Computed properties of TiZr2Zn (R-3m)

This crystal was built from HfZr2Ga (Fm-3m; itself made from Zr2TiAl by substitution) by replacing Ga by Al, then replacing Hf by Ti, then replacing Al by Zn.

VASP relaxed the cell in PBE, with PBE PAW potentials (Ti_sv, Zn, Zr_sv), a 500 eV cutoff, Gaussian smearing of 0.1 eV. A copy was also relaxed with the machine-learned potential SevenNet-l3i5.

Computing times, on virtual CPUs of a shared server
Method | k-points | One run
PBE (VASP) | 9×9×9 | 2.7 min on 12 CPUs
SevenNet-l3i5 | n/a | under 1 s on 1 CPU
One run is the wall time to compute the 8-atom cell from scratch, at fixed geometry with those k-points, plus any analysis of its bands, orbitals and charges, which differs between methods.

The relaxed crystal lies within 0.1 Å of the higher symmetry Fm-3m. In a test of crystals so near a higher symmetry, about one in twenty had stopped over 1 meV per atom short of its minimum. The density of states is a broadened average over interpolated bands, and can be 20% or more from the value at the Fermi level itself. Bulk TiZr2Zn was computed with one antiparallel order, which can lower its symmetry. At its relaxed geometry under PBE, the parallel order ends about 45 meV per magnetic atom higher, and no other order was tried.

Property | Method and value
Formation energy (eV/atom) | PBE gives −0.030, SevenNet-l3i5 gives −0.084
Volume per atom (Å³) | PBE gives 19.48, SevenNet-l3i5 gives 19.76
Density of states within 0.4 eV of E_F (states/eV per atom) | PBE gives 1.11

It has no band gap in PBE, and the states at the Fermi level are mainly Zr d and Ti d.

At 0 K, SevenNet-l3i5 finds almost no stiffness against one strain.

The crystal is trigonal (R-3m). Its 8-atom cell in JSON:
{"lattice_angstrom": [[-2.4003, -4.1574, 0.0], [-2.4003, 4.1574, 0.0], [-2.4003, -1.3858, -7.8086]], "species": ["Zn", "Zn", "Zr", "Zr", "Zr", "Zr", "Ti", "Ti"], "fractional": [[0.0, 0.0, 0.0], [0.0, 0.5, 0.5], [0.2507, 0.1254, 0.6239], [0.7493, 0.3746, 0.8761], [0.2507, 0.6254, 0.1239], [0.7493, 0.8746, 0.3761], [0.5, 0.75, 0.75], [0.5, 0.25, 0.25]]}